Relaxed structures: Hf3Co2Cu3

In Hf3Co2Cu3, every Cu atom was replaced by Li, Ni or Ag. Each began in the structure of Hf3Co2Cu3, and the atoms and the lattice relaxed within its symmetry.

Hf3Co2Cu3 (P-62m), relaxed in PBEsol (VASP):
{"group": "P-62m", "cell": {"a": 6.576, "c": 3.178}, "sites": [["Co", "2d", "1/3", "2/3", 0.5], ["Cu", "3g", 0, 0.7751, 0.5], ["Hf", "3f", 0, 0.4115, 0]]}

Hf3Co2Cu3 (P-62m), relaxed in MS-B86bl (VASP):
{"group": "P-62m", "cell": {"a": 6.633, "c": 3.17}, "sites": [["Co", "2d", "1/3", "2/3", 0.5], ["Cu", "3g", 0, 0.775, 0.5], ["Hf", "3f", 0, 0.4127, 0]]}

Hf3Co2Li3 (P-62m), relaxed in PBEsol (VASP):
{"group": "P-62m", "cell": {"a": 6.949, "c": 3.119}, "sites": [["Co", "2d", "1/3", "2/3", 0.5], ["Hf", "3f", 0, 0.4433, 0], ["Li", "3g", 0, 0.7865, 0.5]]}

Hf3Co2Li3 (P-62m), relaxed in MS-B86bl (VASP):
{"group": "P-62m", "cell": {"a": 7.047, "c": 3.104}, "sites": [["Co", "2d", "1/3", "2/3", 0.5], ["Hf", "3f", 0, 0.4447, 0], ["Li", "3g", 0, 0.7885, 0.5]]}

Hf3Co2Ni3 (P-62m), relaxed in PBEsol (VASP):
{"group": "P-62m", "cell": {"a": 6.268, "c": 3.321}, "sites": [["Co", "2d", "1/3", "2/3", 0.5], ["Hf", "3f", 0, 0.3834, 0], ["Ni", "3g", 0, 0.7723, 0.5]]}

Hf3Co2Ni3 (P-62m), relaxed in MS-B86bl (VASP):
{"group": "P-62m", "cell": {"a": 6.316, "c": 3.314}, "sites": [["Co", "2d", "1/3", "2/3", 0.5], ["Hf", "3f", 0, 0.3853, 0], ["Ni", "3g", 0, 0.7726, 0.5]]}

Hf3Co2Ag3 (P-62m), relaxed in PBEsol (VASP):
{"group": "P-62m", "cell": {"a": 7.0, "c": 3.111}, "sites": [["Ag", "3g", 0, 0.772, 0.5], ["Co", "2d", "1/3", "2/3", 0.5], ["Hf", "3f", 0, 0.4261, 0]]}

Hf3Co2Ag3 (P-62m), relaxed in MS-B86bl (VASP):
{"group": "P-62m", "cell": {"a": 7.076, "c": 3.098}, "sites": [["Ag", "3g", 0, 0.7719, 0.5], ["Co", "2d", "1/3", "2/3", 0.5], ["Hf", "3f", 0, 0.4266, 0]]}

Hf3Co2Li3 (P-62m), held on the lattice of Hf3Co2Cu3, relaxed in r2SCAN (VASP):
{"group": "P-62m", "cell": {"a": 6.652, "c": 3.16}, "sites": [["Co", "2d", "1/3", "2/3", 0.5], ["Hf", "3f", 0, 0.437, 0], ["Li", "3g", 0, 0.7866, 0.5]]}

Hf3Co2Li3 (P-62m), held on the lattice of Hf3Co2Cu3, relaxed in PBEsol (VASP):
{"group": "P-62m", "cell": {"a": 6.576, "c": 3.178}, "sites": [["Co", "2d", "1/3", "2/3", 0.5], ["Hf", "3f", 0, 0.4344, 0], ["Li", "3g", 0, 0.7847, 0.5]]}

Hf3Co2Li3 (P-62m), held on the lattice of Hf3Co2Cu3, relaxed in MS-B86bl (VASP):
{"group": "P-62m", "cell": {"a": 6.633, "c": 3.171}, "sites": [["Co", "2d", "1/3", "2/3", 0.5], ["Hf", "3f", 0, 0.4358, 0], ["Li", "3g", 0, 0.7856, 0.5]]}
